Relaxed structures: Co2ZrSi2

Biaxial strain was applied to Co2ZrSi2 in the (110) plane. Positive strain is tensile. Indices refer to the conventional cell of the ordered crystal (I4/mmm). The atoms and the rest of the lattice relaxed, so that the only stress is the imposed one.

Co2ZrSi2 (I4/mmm), -1% biaxial strain in the (110) plane, relaxed in PBE:
{"group": "Fmmm", "cell": {"a": 5.239, "b": 5.324, "c": 9.578}, "sites": [["Co", "8f", 0.25, 0.25, 0.25], ["Si", "8i", 0, 0, 0.378], ["Zr", "4a", 0, 0, 0]]}

Co2ZrSi2 (I4/mmm), -2% biaxial strain in the (110) plane, relaxed in PBE:
{"group": "Fmmm", "cell": {"a": 5.186, "b": 5.361, "c": 9.481}, "sites": [["Co", "8f", 0.25, 0.25, 0.25], ["Si", "8i", 0, 0, 0.3779], ["Zr", "4a", 0, 0, 0]]}

Co2ZrSi2 (I4/mmm), -3% biaxial strain in the (110) plane, relaxed in PBE:
{"group": "Fmmm", "cell": {"a": 5.133, "b": 5.404, "c": 9.384}, "sites": [["Co", "8f", 0.25, 0.25, 0.25], ["Si", "8i", 0, 0, 0.3776], ["Zr", "4a", 0, 0, 0]]}

Co2ZrSi2 (I4/mmm), -3% biaxial strain in the (110) plane, other dimensions held, relaxed in PBE:
{"group": "Fmmm", "cell": {"a": 5.133, "b": 5.292, "c": 9.384}, "sites": [["Co", "8f", 0.25, 0.25, 0.25], ["Si", "8i", 0, 0, 0.3784], ["Zr", "4a", 0, 0, 0]]}
